Relaxed structures: La2Ni2I

Films of La2Ni2I with (11-20) faces were cut to different thicknesses. Each has the bulk's composition, and bare surfaces. Indices refer to the conventional cell of the ordered crystal (P-6m2). The in-plane lattice was held at the bulk's, and all atoms relaxed.

La2Ni2I (P-6m2), relaxed in PBEsol (VASP):
{"group": "P-6m2", "cell": {"a": 4.061, "c": 8.695}, "sites": [["I", "1f", "2/3", "1/3", 0.5], ["La", "2g", 0, 0, 0.2111], ["Ni", "1c", "1/3", "2/3", 0], ["Ni", "1e", "2/3", "1/3", 0]]}

La2Ni2I (P-6m2), relaxed in LDA (CP2K):
{"group": "P-6m2", "cell": {"a": 4.016, "c": 8.716}, "sites": [["I", "1f", "2/3", "1/3", 0.5], ["La", "2g", 0, 0, 0.2121], ["Ni", "1c", "1/3", "2/3", 0], ["Ni", "1e", "2/3", "1/3", 0]]}

The (11-20) surface of La2Ni2I (P-6m2), 4.1 Å film, relaxed in PBEsol (VASP):
10
Lattice="8.6946 0 0 0 7.0342 0 0 0 15.0305" pbc="T T F"
I 4.347 5.604 6.214
Ni 0 6.293 6.199
Ni 0 1.413 6.98
La 1.837 3.31 6.98
La 6.857 3.31 6.98
Ni 0 4.93 8.05
La 1.837 6.827 8.05
La 6.857 6.827 8.05
I 4.347 2.087 8.817
Ni 0 2.776 8.831

The (11-20) surface of La2Ni2I (P-6m2), 4.1 Å film, relaxed in LDA (CP2K):
10
Lattice="8.7166 0 0 0 6.9552 0 0 0 15.0305" pbc="T T F"
Ni 0 6.203 6.24
I 4.358 5.581 6.261
La 1.849 3.274 6.921
La 6.868 3.274 6.921
Ni 0 1.374 6.985
Ni 0 4.851 8.046
La 1.849 6.752 8.11
La 6.868 6.752 8.11
I 4.358 2.104 8.77
Ni 0 2.725 8.791

The (11-20) surface of La2Ni2I (P-6m2), 6.1 Å film, relaxed in PBEsol (VASP):
15
Lattice="8.6946 0 0 0 7.0342 0 0 0 17.061" pbc="T T F"
I 4.347 5.746 6.418
Ni 0 1.191 6.495
Ni 0 5.9 6.508
La 1.731 3.575 6.621
La 6.963 3.575 6.621
Ni 0 2.263 8.531
I 4.347 2.352 8.531
Ni 0 4.734 8.531
La 1.805 6.994 8.531
La 6.889 6.994 8.531
La 1.731 3.575 10.44
La 6.963 3.575 10.44
Ni 0 1.191 10.566
I 4.347 5.746 10.643
Ni 0 5.9 10.553

The (11-20) surface of La2Ni2I (P-6m2), 6.1 Å film, relaxed in LDA (CP2K):
15
Lattice="8.7166 0 0 0 6.9552 0 0 0 17.061" pbc="T T F"
I 4.358 5.706 6.415
Ni 0 1.151 6.57
La 1.757 3.534 6.621
La 6.959 3.534 6.621
Ni 0 5.831 6.565
Ni 0 2.245 8.531
I 4.358 2.329 8.531
Ni 0 4.682 8.531
La 1.84 6.914 8.531
La 6.877 6.914 8.531
La 1.757 3.534 10.44
La 6.959 3.534 10.44
Ni 0 1.151 10.491
Ni 0 5.831 10.496
I 4.358 5.706 10.646

The (11-20) surface of La2Ni2I (P-6m2), 8.1 Å film, relaxed in PBEsol (VASP):
20
Lattice="8.6946 0 0 0 7.0342 0 0 0 19.0915" pbc="T T F"
I 4.347 5.758 6.335
Ni 0 1.38 6.535
Ni 0 6.056 6.573
La 1.78 3.543 6.662
La 6.915 3.543 6.662
Ni 0 4.584 8.408
La 1.827 6.971 8.426
La 6.868 6.971 8.426
I 4.347 2.34 8.485
Ni 0 2.232 8.677
Ni 0 5.749 10.415
I 4.347 5.857 10.607
Ni 0 1.067 10.684
La 1.827 3.454 10.666
La 6.868 3.454 10.666
La 1.78 0.026 12.429
La 6.915 0.026 12.429
Ni 0 2.539 12.518
Ni 0 4.897 12.556
I 4.347 2.241 12.757

The (11-20) surface of La2Ni2I (P-6m2), 8.1 Å film, relaxed in LDA (CP2K):
20
Lattice="8.7166 0 0 0 6.9552 0 0 0 19.0915" pbc="T T F"
I 4.358 5.728 6.358
Ni 0 1.264 6.632
La 1.792 3.52 6.667
La 6.924 3.52 6.667
Ni 0 5.916 6.65
La 1.866 6.908 8.449
La 6.85 6.908 8.449
I 4.358 2.334 8.488
Ni 0 4.546 8.5
Ni 0 2.245 8.659
Ni 0 5.723 10.433
Ni 0 1.068 10.592
La 1.866 3.431 10.643
La 6.85 3.431 10.643
I 4.358 5.812 10.604
La 1.792 0.043 12.425
La 6.924 0.043 12.425
Ni 0 2.438 12.441
Ni 0 4.742 12.459
I 4.358 2.251 12.734
